Relaxed structures: LaScO3

In LaScO3 at 2 GPa, every Sc atom was replaced by Al, Ti or Y. Each began in the structure of LaScO3, and the atoms and the lattice relaxed at 2 GPa within its symmetry.

LaScO3 (R-3c), at 2 GPa, relaxed in r2SCAN (VASP):
{"group": "R-3c", "cell": {"a": 5.755, "c": 13.798}, "sites": [["La", "6a", 0, 0, 0.25], ["O", "18e", 0, 0.409, 0.25], ["Sc", "6b", 0, 0, 0]]}

LaScO3 (R-3c), at 2 GPa, relaxed in PBE (SIESTA):
{"group": "R-3c", "cell": {"a": 5.78, "c": 13.861}, "sites": [["La", "6a", 0, 0, 0.25], ["O", "18e", 0, 0.4115, 0.25], ["Sc", "6b", 0, 0, 0]]}

LaAlO3 (R-3c), at 2 GPa, relaxed in r2SCAN (VASP):
{"group": "R-3c", "cell": {"a": 5.346, "c": 13.059}, "sites": [["Al", "6b", 0, 0, 0], ["La", "6a", 0, 0, 0.25], ["O", "18e", 0, 0.4718, 0.25]]}

LaAlO3 (R-3c), at 2 GPa, relaxed in LDA (Quantum ESPRESSO):
{"group": "R-3c", "cell": {"a": 5.295, "c": 12.916}, "sites": [["Al", "6b", 0, 0, 0], ["La", "6a", 0, 0, 0.25], ["O", "18e", 0, 0.4696, 0.25]]}

LaAlO3 (R-3c), at 2 GPa, relaxed in PBE (SIESTA):
{"group": "R-3c", "cell": {"a": 5.398, "c": 13.177}, "sites": [["Al", "6b", 0, 0, 0], ["La", "6a", 0, 0, 0.25], ["O", "18e", 0, 0.4696, 0.25]]}

LaTiO3 (R-3c), at 2 GPa, relaxed in r2SCAN (VASP):
{"group": "R-3c", "cell": {"a": 5.597, "c": 13.425}, "sites": [["La", "6a", 0, 0, 0.25], ["O", "18e", 0, 0.4401, 0.25], ["Ti", "6b", 0, 0, 0]]}

LaTiO3 (R-3c), at 2 GPa, relaxed in LDA (Quantum ESPRESSO):
{"group": "R-3c", "cell": {"a": 5.515, "c": 13.207}, "sites": [["La", "6a", 0, 0, 0.25], ["O", "18e", 0, 0.4439, 0.25], ["Ti", "6b", 0, 0, 0]]}

LaTiO3 (R-3c), at 2 GPa, relaxed in PBE (SIESTA):
{"group": "R-3c", "cell": {"a": 5.622, "c": 13.532}, "sites": [["La", "6a", 0, 0, 0.25], ["O", "18e", 0, 0.4439, 0.25], ["Ti", "6b", 0, 0, 0]]}

LaYO3 (R-3c), at 2 GPa, relaxed in r2SCAN (VASP):
{"group": "R-3c", "cell": {"a": 6.033, "c": 14.479}, "sites": [["La", "6a", 0, 0, 0.25], ["O", "18e", 0, 0.3822, 0.25], ["Y", "6b", 0, 0, 0]]}

LaYO3 (R-3c), at 2 GPa, relaxed in LDA (Quantum ESPRESSO):
{"group": "R-3c", "cell": {"a": 5.967, "c": 14.145}, "sites": [["La", "6a", 0, 0, 0.25], ["O", "18e", 0, 0.3829, 0.25], ["Y", "6b", 0, 0, 0]]}

LaYO3 (R-3c), at 2 GPa, relaxed in PBE (SIESTA):
{"group": "R-3c", "cell": {"a": 6.068, "c": 14.581}, "sites": [["La", "6a", 0, 0, 0.25], ["O", "18e", 0, 0.3837, 0.25], ["Y", "6b", 0, 0, 0]]}
